La4BiSe2S (Fmmm)

This crystal was built from La4SbSe3 (Pmmm) by replacing 33.3% of the Se by S in an ordered pattern, then replacing Sb by Bi.

How was it computed?
Structure relaxed by r2SCAN in the program VASP. Also run on that structure: vdW-DF2 (VASP). Relaxed separately: PBEsol (VASP) and the machine-learned potential SevenNet-l3i5.

Computing times, on virtual CPUs of a shared Intel Xeon server
Method | k-points | One run
r2SCAN (VASP) | 5×5×5 | 8 min on 16 CPUs
PBEsol (VASP) | 5×5×5 | 4.2 min on 16 CPUs
vdW-DF2 (VASP) | 5×5×5 | 6.6 min on 8 CPUs
SevenNet-l3i5 | n/a | under 1 s on 1 CPU
One run is the wall time to compute the 16-atom cell from scratch, at fixed geometry with those k-points, plus any analysis of its bands, orbitals and charges, which differs between methods.

The formation energy's elemental references include the S8 molecule. vdW-DF2 is the second nonlocal van der Waals functional, made for molecules. The density of states is a broadened average over interpolated bands, and can be 20% or more from the value at the Fermi level itself.

Where are the atoms?
data_La4BiSe2S
_symmetry_space_group_name_H-M 'Fmmm'
_symmetry_Int_Tables_number 69
_cell_length_a 8.774
_cell_length_b 12.444
_cell_length_c 17.526
_cell_angle_alpha 90
_cell_angle_beta 90
_cell_angle_gamma 90
loop_
_atom_site_label
_atom_site_fract_x
_atom_site_fract_y
_atom_site_fract_z
Se1 0.25 0.25 0.25
S1 0 0 0.3726
Se2 0 0 0.125
Bi1 0.25 0.25 0
La1 0.2595 0 0
La2 0.25 0 0.25
La3 0 0.2562 0.1327

What does the calculation predict?
Property | r2SCAN | PBEsol | SevenNet-l3i5 | vdW-DF2
Formation energy (eV/atom) | −2.013 | −1.773 | −1.767 | n/a
Volume per atom (Å³) | 29.90 | 28.65 | 29.88 | n/a
Bulk modulus (GPa) | n/a | n/a | 68 | n/a
Density of states within 0.4 eV of E_F (states/eV per atom) | 0.55 | 0.55 | n/a | 0.66

It has no band gap in r2SCAN, and the states at the Fermi level are mainly La d and La f. PBEsol in the program GPAW has no result, as it didn't converge within the allowed steps. MS-B86bl in the program VASP has no result, as it failed a test of convergence.

What is known of its stability?
At 0 K, SevenNet-l3i5 finds no imaginary vibration in a supercell of 64 atoms.